Relaxed structures: Al2Te2ClI

In Al2Te2ClI, a fraction x of the Cl atoms was replaced by Br. Every composition used one cell of 12 atoms with 2 of these sites, and the atoms and the lattice relaxed.

Al2Te2ClI (P1), relaxed in HSE06+D3 (VASP):
12
Lattice="-0.4731 -4.0825 6.6866 0.47 -4.0949 -6.6949 7.9764 2.0476 0.3144" pbc="T T T"
Al 0.556 -4.095 -6.561
I 4.037 -4.091 -4.165
Cl 1.697 -4.089 -1.218
Te 5.666 -6.128 -0.739
Te 5.667 -2.039 -0.735
Al 0.085 -4.089 0.129
Al 5.481 -4.085 0.95
Al 5.483 0.003 0.954
Te -0.098 -6.135 1.81
Te -0.097 -2.046 1.814
I 3.565 -4.085 2.525
Cl 1.226 -4.083 5.472

Al2Te2ClI (P1), relaxed in rev-vdW-DF2 (VASP):
12
Lattice="-0.4866 -4.0844 6.3627 0.4869 -4.0897 -6.3661 7.8835 2.0433 0.2725" pbc="T T T"
Al 0.606 -4.09 -6.182
I 3.903 -4.088 -3.985
Cl 1.765 -4.087 -1.165
Te 5.651 -2.043 -0.871
Al 0.12 -4.088 0.183
Al 5.394 -4.087 0.838
Al 5.394 0 0.84
Te -0.136 -6.132 1.889
Te -0.136 -2.045 1.891
I 3.417 -4.085 2.379
Cl 1.278 -4.085 5.2
Te 5.164 -2.04 5.493

Al2Te2ClI (P1), relaxed in r2SCAN+D3(BJ) (VASP):
12
Lattice="-0.4661 -4.0773 6.4319 0.4642 -4.0816 -6.4349 7.8943 2.0417 0.3029" pbc="T T T"
Al 0.569 -4.083 -6.263
I 3.926 -4.078 -4.021
Cl 1.733 -4.081 -1.162
Te 5.647 -2.037 -0.807
Al 0.104 -4.08 0.17
Al 5.416 -4.077 0.879
Al 5.416 0.003 0.881
Te -0.126 -6.121 1.854
Te -0.125 -2.041 1.855
I 3.461 -4.075 2.413
Cl 1.268 -4.079 5.272
Te 5.181 -2.034 5.627

Al4Te4BrClI2 (P1), relaxed in HSE06+D3 (VASP):
12
Lattice="-0.5366 -4.0905 6.8035 0.5357 -4.0905 -6.8038 7.9778 2.0462 0.2333" pbc="T T T"
Al 0.609 -4.088 -6.669
I 4.111 -4.088 -4.298
Br 1.774 -4.092 -1.331
Te 5.634 -6.127 -0.767
Te 5.627 -2.052 -0.764
Al 0.06 -4.094 0.144
Al 5.469 -4.092 0.935
Al 5.476 0.003 0.912
Te -0.088 -6.139 1.827
Te -0.092 -2.043 1.823
I 3.591 -4.089 2.559
Cl 1.125 -4.091 5.562

Al4Te4BrClI2 (P1), relaxed in rev-vdW-DF2 (VASP):
12
Lattice="-0.5396 -4.0875 6.4791 0.5437 -4.0897 -6.4802 7.8784 2.0404 0.2076" pbc="T T T"
Al 0.653 -4.082 -6.3
I 3.96 -4.095 -4.139
Br 1.865 -4.088 -1.252
Te 5.61 -2.066 -0.894
Al 0.096 -4.094 0.202
Al 5.371 -4.096 0.84
Al 5.386 -0.002 0.792
Te -0.127 -6.139 1.908
Te -0.135 -2.037 1.895
I 3.435 -4.094 2.44
Cl 1.189 -4.079 5.278
Te 5.072 -2.03 5.582

Al2Te2BrI (P1), relaxed in HSE06+D3 (VASP):
12
Lattice="-0.5902 -4.0937 6.8883 0.5918 -4.0953 -6.8892 7.9811 2.0457 0.1651" pbc="T T T"
Al 0.64 -4.094 -6.745
I 4.193 -4.099 -4.352
Br 1.741 -4.092 -1.357
Te 5.6 -6.143 -0.792
Te 5.6 -2.049 -0.791
Al 0.049 -4.094 0.144
Al 5.466 -4.096 0.897
Al 5.465 -0.002 0.898
Te -0.084 -6.141 1.83
Te -0.085 -2.047 1.831
I 3.602 -4.099 2.537
Br 1.15 -4.091 5.532

Al2Te2BrI (P1), relaxed in rev-vdW-DF2 (VASP):
12
Lattice="-0.6236 -4.0927 6.6222 0.6249 -4.0945 -6.6232 7.8412 2.0455 0.1077" pbc="T T T"
Al 0.708 -4.094 -6.438
I 4.048 -4.097 -4.21
Br 1.813 -4.091 -1.319
Te 5.519 -6.142 -0.933
Te 5.518 -2.048 -0.933
Al 0.084 -4.093 0.185
Al 5.333 -4.095 0.783
Al 5.333 -0.002 0.783
Te -0.106 -6.14 1.899
Te -0.106 -2.047 1.9
I 3.424 -4.096 2.412
Br 1.189 -4.09 5.304

Al2Te2BrI (P1), relaxed in r2SCAN+D3(BJ) (VASP):
12
Lattice="-0.5919 -4.0858 6.6832 0.5932 -4.0877 -6.6843 7.8718 2.0421 0.1491" pbc="T T T"
Al 0.66 -4.087 -6.511
I 4.077 -4.089 -4.237
Br 1.779 -4.085 -1.312
Te 5.539 -6.132 -0.862
Te 5.538 -2.045 -0.861
Al 0.068 -4.086 0.173
Al 5.374 -4.088 0.83
Al 5.373 -0.002 0.831
Te -0.099 -6.13 1.863
Te -0.1 -2.043 1.864
I 3.484 -4.088 2.446
Br 1.187 -4.084 5.372
